Relaxed structures: Ga4NAs2Sb

Films of Ga4NAs2Sb with (100) faces were cut to different thicknesses. Each has the bulk's composition, and bare surfaces. Indices refer to the conventional cell of the ordered crystal (I-42m). The in-plane lattice was held at the bulk's, and all atoms relaxed.

The (100) surface of Ga4NAs2Sb (I-42m), 5.5 Å film, relaxed in r2SCAN:
16
Lattice="10.7225 0 0 0 5.5185 0 0 0 17.977" pbc="T T F"
As 7.767 0.703 7.378
As 2.955 4.816 7.378
Ga 0.823 1.009 7.515
Ga 9.899 4.509 7.515
Sb 5.361 2.759 7.568
N 0 2.759 7.908
Ga 3.912 0.897 8.967
Ga 9.273 1.862 9.01
Ga 1.449 3.656 9.01
Ga 6.81 4.621 8.967
N 5.361 0 10.069
Sb 0 0 10.409
Ga 6.185 1.75 10.463
Ga 4.538 3.768 10.463
As 2.406 2.057 10.599
As 8.317 3.462 10.599

The (100) surface of Ga4NAs2Sb (I-42m), 5.5 Å film, relaxed in PBEsol:
16
Lattice="10.6638 0 0 0 5.5142 0 0 0 17.977" pbc="T T F"
As 7.713 0.766 7.391
As 2.95 4.748 7.391
Sb 5.332 2.757 7.48
Ga 1.011 1.048 7.814
Ga 9.653 4.466 7.814
N 0 2.757 7.959
Ga 3.914 0.91 8.922
Ga 6.749 4.605 8.922
Ga 9.246 1.847 9.055
Ga 1.418 3.667 9.055
N 5.332 0 10.019
Ga 6.343 1.709 10.163
Ga 4.321 3.805 10.163
Sb 0 0 10.498
As 2.382 1.991 10.586
As 8.282 3.523 10.586

The (100) surface of Ga4NAs2Sb (I-42m), 8.3 Å film, relaxed in r2SCAN (doubtful: the cells may differ in a second way, such as a distortion that only some of them made, so their differences needn't come from the stated change):
24
Lattice="10.7225 0 0 0 5.5185 0 0 0 20.7376" pbc="T T F"
As 7.725 0.336 7.34
As 2.998 5.183 7.34
Ga 1.464 1.596 7.409
Sb 5.361 2.759 7.375
Ga 9.259 3.922 7.409
N 0 2.759 7.861
Ga 9.299 1.532 8.813
Ga 1.423 3.986 8.813
Ga 4.282 1.114 9.119
Ga 6.44 4.404 9.119
Sb 0 0 10.369
N 5.361 0 10.369
As 2.835 2.759 10.369
As 7.887 2.759 10.369
Ga 6.44 1.114 11.619
Ga 4.282 4.404 11.619
Ga 1.423 1.532 11.925
Ga 9.299 3.986 11.925
N 0 2.759 12.877
Ga 9.259 1.596 13.328
Ga 1.464 3.922 13.328
As 2.998 0.336 13.398
Sb 5.361 2.759 13.363
As 7.725 5.183 13.398

The (100) surface of Ga4NAs2Sb (I-42m), 8.3 Å film, relaxed in PBEsol (doubtful: the cells may differ in a second way, such as a distortion that only some of them made, so their differences needn't come from the stated change):
24
Lattice="10.6638 0 0 0 5.5142 0 0 0 20.7376" pbc="T T F"
As 7.621 0.377 7.353
Sb 5.332 2.757 7.4
As 3.043 5.137 7.353
Ga 1.498 1.571 7.477
Ga 9.166 3.943 7.477
N 0 2.757 7.856
Ga 9.256 1.537 8.798
Ga 1.408 3.977 8.798
Ga 4.245 1.098 9.131
Ga 6.418 4.416 9.131
Sb 0 0 10.369
N 5.332 0 10.369
As 2.816 2.757 10.369
As 7.848 2.757 10.369
Ga 6.418 1.098 11.607
Ga 4.245 4.416 11.607
Ga 1.408 1.537 11.939
Ga 9.256 3.977 11.939
N 0 2.757 12.881
Ga 9.166 1.571 13.261
Sb 5.332 2.757 13.338
Ga 1.498 3.943 13.261
As 3.043 0.377 13.384
As 7.621 5.137 13.384

The (100) surface of Ga4NAs2Sb (I-42m), 11.0 Å film, relaxed in r2SCAN:
32
Lattice="10.7225 0 0 0 5.5185 0 0 0 23.4983" pbc="T T F"
Ga 0.838 0.999 7.196
Ga 9.885 4.519 7.196
As 7.707 0.343 7.444
Sb 5.361 2.759 7.367
As 3.015 5.175 7.444
N 0 2.759 7.774
Ga 9.29 1.693 8.799
Ga 1.433 3.825 8.799
Ga 4.21 1.076 9.126
Ga 6.512 4.442 9.126
Sb 0 0 10.333
N 5.361 0 10.372
As 2.772 2.65 10.414
As 7.95 2.868 10.414
Ga 6.579 1.122 11.46
Ga 4.144 4.397 11.46
Ga 1.217 1.637 12.039
Ga 9.505 3.881 12.039
As 8.134 0.109 13.085
N 0 2.759 13.126
As 2.589 5.409 13.085
Sb 5.361 2.759 13.165
Ga 9.572 1.683 14.372
Ga 1.151 3.835 14.372
Ga 3.929 1.066 14.7
Ga 6.794 4.452 14.7
N 5.361 0 15.724
Sb 0 0 16.132
As 2.346 2.416 16.054
As 8.377 3.102 16.054
Ga 6.199 1.76 16.303
Ga 4.523 3.759 16.303

The (100) surface of Ga4NAs2Sb (I-42m), 11.0 Å film, relaxed in PBEsol:
32
Lattice="10.6638 0 0 0 5.5142 0 0 0 23.4983" pbc="T T F"
Ga 0.854 0.983 7.252
Ga 9.81 4.531 7.252
As 7.618 0.393 7.441
Sb 5.332 2.757 7.38
As 3.046 5.121 7.441
N 0 2.757 7.784
Ga 9.23 1.707 8.8
Ga 1.434 3.807 8.8
Ga 4.183 1.062 9.125
Ga 6.481 4.453 9.125
Sb 0 0 10.322
N 5.332 0 10.373
As 2.761 2.628 10.425
As 7.903 2.886 10.425
Ga 6.537 1.125 11.449
Ga 4.126 4.389 11.449
Ga 1.206 1.632 12.049
Ga 9.458 3.882 12.049
As 8.093 0.129 13.073
N 0 2.757 13.125
As 2.571 5.385 13.073
Sb 5.332 2.757 13.177
Ga 9.515 1.695 14.373
Ga 1.149 3.819 14.373
Ga 3.898 1.05 14.699
Ga 6.766 4.464 14.699
N 5.332 0 15.714
Sb 0 0 16.118
As 2.286 2.364 16.058
As 8.378 3.15 16.058
Ga 6.186 1.774 16.246
Ga 4.478 3.74 16.246

The (100) surface of Ga4NAs2Sb (I-42m), 13.8 Å film, relaxed in r2SCAN:
40
Lattice="10.7225 0 0 0 5.5185 0 0 0 26.2589" pbc="T T F"
Ga 0.839 1.004 7.184
Ga 9.883 4.515 7.184
As 7.729 0.332 7.449
Sb 5.361 2.759 7.357
As 2.994 5.187 7.449
N 0 2.759 7.776
Ga 9.303 1.68 8.795
Ga 1.419 3.839 8.795
Ga 4.214 1.092 9.11
Ga 6.509 4.426 9.11
N 5.361 0 10.35
Sb 0 0 10.367
As 2.775 2.679 10.404
As 7.947 2.839 10.404
Ga 6.577 1.097 11.451
Ga 4.146 4.422 11.451
Ga 1.245 1.644 12.021
Ga 9.477 3.874 12.021
As 2.695 0 13.129
As 8.027 0 13.129
N 0 2.759 13.129
Sb 5.361 2.759 13.129
Ga 9.477 1.644 14.238
Ga 1.245 3.874 14.238
Ga 4.146 1.097 14.808
Ga 6.577 4.422 14.808
Sb 0 0 15.892
N 5.361 0 15.909
As 7.947 2.679 15.855
As 2.775 2.839 15.855
Ga 6.509 1.092 17.149
Ga 4.214 4.426 17.149
Ga 1.419 1.68 17.464
Ga 9.303 3.839 17.464
N 0 2.759 18.483
As 2.994 0.332 18.809
As 7.729 5.187 18.809
Sb 5.361 2.759 18.902
Ga 9.883 1.004 19.074
Ga 0.839 4.515 19.074

The (100) surface of Ga4NAs2Sb (I-42m), 13.8 Å film, relaxed in PBEsol:
40
Lattice="10.6638 0 0 0 5.5142 0 0 0 26.2589" pbc="T T F"
Ga 0.856 0.989 7.237
Ga 9.808 4.525 7.237
As 7.641 0.372 7.449
Sb 5.332 2.757 7.369
As 3.022 5.143 7.449
N 0 2.757 7.783
Ga 9.245 1.688 8.794
Ga 1.419 3.826 8.794
Ga 4.191 1.084 9.115
Ga 6.473 4.43 9.115
Sb 0 0 10.358
N 5.332 0 10.355
As 2.765 2.668 10.413
As 7.899 2.847 10.413
Ga 6.542 1.093 11.449
Ga 4.122 4.422 11.449
Ga 1.235 1.645 12.025
Ga 9.429 3.869 12.025
As 2.678 0 13.129
As 7.986 0 13.129
N 0 2.757 13.129
Sb 5.332 2.757 13.129
Ga 9.429 1.645 14.234
Ga 1.235 3.869 14.234
Ga 4.122 1.093 14.81
Ga 6.542 4.422 14.81
As 7.899 2.668 15.846
As 2.765 2.847 15.846
Sb 0 0 15.901
N 5.332 0 15.904
Ga 6.473 1.084 17.144
Ga 4.191 4.43 17.144
Ga 1.419 1.688 17.465
Ga 9.245 3.826 17.465
N 0 2.757 18.476
As 3.022 0.372 18.81
As 7.641 5.143 18.81
Sb 5.332 2.757 18.889
Ga 9.808 0.989 19.022
Ga 0.856 4.525 19.022

The (100) surface of Ga4NAs2Sb (I-42m), 13.8 Å film, relaxed in r2SCAN+D3(BJ)-ATM:
40
Lattice="10.6815 0 0 0 5.4996 0 0 0 26.2589" pbc="T T F"
Ga 0.841 0.997 7.197
Ga 9.841 4.503 7.197
Sb 5.341 2.75 7.368
As 7.689 0.337 7.463
As 2.992 5.163 7.463
N 0 2.75 7.787
Ga 9.267 1.674 8.807
Ga 1.415 3.825 8.807
Ga 4.197 1.09 9.122
Ga 6.484 4.41 9.122
Sb 0 0 10.374
N 5.341 0 10.359
As 2.765 2.669 10.414
As 7.917 2.831 10.414
Ga 6.553 1.093 11.458
Ga 4.129 4.406 11.458
Ga 1.24 1.638 12.024
Ga 9.441 3.861 12.024
As 2.683 0 13.129
As 7.998 0 13.129
N 0 2.75 13.129
Sb 5.341 2.75 13.129
Ga 9.441 1.638 14.235
Ga 1.24 3.861 14.235
Ga 4.129 1.093 14.801
Ga 6.553 4.406 14.801
As 7.917 2.669 15.845
As 2.765 2.831 15.845
Sb 0 0 15.885
N 5.341 0 15.9
Ga 6.484 1.09 17.137
Ga 4.197 4.41 17.137
Ga 1.415 1.674 17.452
Ga 9.267 3.825 17.452
N 0 2.75 18.472
As 2.992 0.337 18.796
As 7.689 5.163 18.796
Sb 5.341 2.75 18.891
Ga 9.841 0.997 19.062
Ga 0.841 4.503 19.062
